Computed properties of CsAgPbF6 (P312)

CsAgPbF6 was modelled from CsNaPbF6 (P312) by replacing Na by Ag.

How was it computed?
We optimised the atoms and lattice with plane-wave r2SCAN in our DFT code, keeping the symmetry. We then ran the hybrid HSE06 (VASP) on the result. For comparison we relaxed it with PBEsol (our DFT code).

Computing times, on virtual CPUs of a shared Intel Xeon server
Method | k-points | One run
r2SCAN (our DFT code) | 5×5×4 | 2.5 min on 1 CPU
PBEsol (our DFT code) | 5×5×4 | 70 s on 1 CPU
SCAN+rVV10 (VASP) | 5×5×4 | not given
r2SCAN+rVV10 (our DFT code) | 5×5×4 | 56 s on 1 CPU
HSE06 (VASP) | 3×3×2 | not given
CAM-B3LYP (our DFT code) | 3×3×2 | 2.7 min on 1 CPU
HSE06+BSE (VASP) | 4×4×4 | not given
One run is the wall time to compute the 9-atom cell from scratch, at fixed geometry with those k-points, plus any analysis of its bands, orbitals and charges, which differs between methods. The time of a method with +BSE in its name includes its semilocal bands and screening, but not the run whose gap it borrows.

Spin-orbit coupling is left out of the properties listed below, though the crystal holds Pb.

What does the calculation predict?
Property | r2SCAN | HSE06 | PBEsol
Band gap (eV) | 1.66 | 3.04 | 1.08
Formation energy (eV/atom) | −2.165 | n/a | −1.955
Volume per atom (Å³) | 22.53 | n/a | 22.26
Mean static permittivity | 6.3 | n/a | n/a
Bulk modulus (GPa) | n/a | n/a | 20
Harmonic-mean electron mass (m_e) | 1.027 | n/a | 1.031

In r2SCAN the valence edge is mainly Ag d; the conduction edge is mainly F p and Pb s. CAM-B3LYP typically makes a semiconductor's gap 2.5 eV too wide. The hybrid CAM-B3LYP in our DFT code disagrees on the band gap, giving 6.21 eV. Excitons were added by the Bethe-Salpeter equation (HSE06+BSE, in VASP), on r2SCAN bands moved rigidly to the gap of HSE06. In tests, such excitons' binding energies lay 10 to 90% above those of published calculations. The ions are held still. In a polar crystal their screening weakens the real binding, at times severalfold if it is well under 1 eV. HSE06's gap is often 1 to 3 eV too narrow in a wide-gap crystal, and about 1 eV in a thin film, which puts the excitons too low by as much, and an index up to 15% too high. In HSE06+BSE, the lowest direct exciton's binding energy is 1.98 eV and the lowest bright exciton's energy is 1.48 eV. The binding energy counts from the smallest direct gap, and that exciton is dark or weak.

What is known of its stability?
At 0 K, r2SCAN finds no imaginary vibration at the zone centre.

Where are the atoms?
The crystal is trigonal (P312). Its primitive cell in POSCAR format:
CsAgPbF6
1.0
6.1532 0 0
-3.0766 5.3289 0
0 0 6.184
F Ag Cs Pb
6 1 1 1
Direct
0.3984 0.0453 0.6909
0.9547 0.3531 0.6909
0.6469 0.6016 0.6909
0.9547 0.6016 0.3091
0.6469 0.0453 0.3091
0.3984 0.3531 0.3091
0.3333 0.6667 0.5
0 0 0
0.6667 0.3333 0.5